Hexagonal U3RuRh2Sn3 from first principles

This crystal was derived from URuSn (P-62m) by replacing 66.7% of the Ru by Rh in an ordered pattern.

Our DFT code relaxed the cell in PBEsol, with our DFT code's soft PAW datasets, plane waves to 420 eV, Gaussian smearing of 0.1 eV. That geometry also served for PBEsol+SOC (VASP).

Computing times, on virtual CPUs of a shared AMD EPYC server
Method | k-points | One run
PBEsol (our DFT code) | 5×5×8 | 2.9 min on 2 CPUs
PBEsol+SOC (VASP) | 5×5×8 | not given
r2SCAN (our DFT code) | 5×5×8 | 75 s on 4 CPUs
One run is the wall time to compute the 9-atom cell from scratch, at fixed geometry with those k-points, plus any analysis of its bands, orbitals and charges, which differs between methods.

In compounds of U, Np and Pu the orbital moment opposes the spin and is usually the larger, so a spin moment doesn't compare with a measured moment. Several 5f metals to which DFT gives moments, such as δ-Pu and UAl2, really have no magnetic order. Spin-orbit coupling is strong in a 5f shell, and a method leaves it out unless its name or settings say otherwise. PBEsol: Without a Hubbard U, the 5f levels lie too near the Fermi level, and PBEsol's volumes for magnetic 5f compounds are typically 4 to 5% below the measured ones. PBEsol+SOC: Without a Hubbard U, the 5f levels lie too near the Fermi level. Bulk U3RuRh2Sn3 was computed with parallel spins. At its relaxed geometry under PBEsol, the lower of two antiparallel starts ends about 55 meV per magnetic atom higher, and no other order was tried.

data_U3RuRh2Sn3
_symmetry_space_group_name_H-M 'P-6'
_symmetry_Int_Tables_number 174
_cell_length_a 7.231
_cell_length_b 7.231
_cell_length_c 3.993
_cell_angle_alpha 90
_cell_angle_beta 90
_cell_angle_gamma 120
loop_
_atom_site_label
_atom_site_fract_x
_atom_site_fract_y
_atom_site_fract_z
Rh1 0.3333 0.6667 0
Ru1 0.6667 0.3333 0
Rh2 0 0 0.5
Sn1 0.2513 0.2533 0
U1 0.4224 0.0074 0.5

Property | Method and value
Formation energy (eV/atom) | PBEsol gives −0.320
Spin moment per atom (μB) | PBEsol gives 0.62, PBEsol+SOC gives 0.53
Volume per atom (Å³) | PBEsol gives 20.09

It has no band gap in PBEsol, and the states at the Fermi level are mainly U f. r2SCAN in our DFT code disagrees on the formation energy, giving −0.576 eV/atom.

At 0 K, the machine-learned potential PET-OMat-S finds no imaginary vibration in a supercell of 18 atoms. Its PBEsol energy of mixing from URuSn and URhSn in the P31m structure is −10 meV/atom.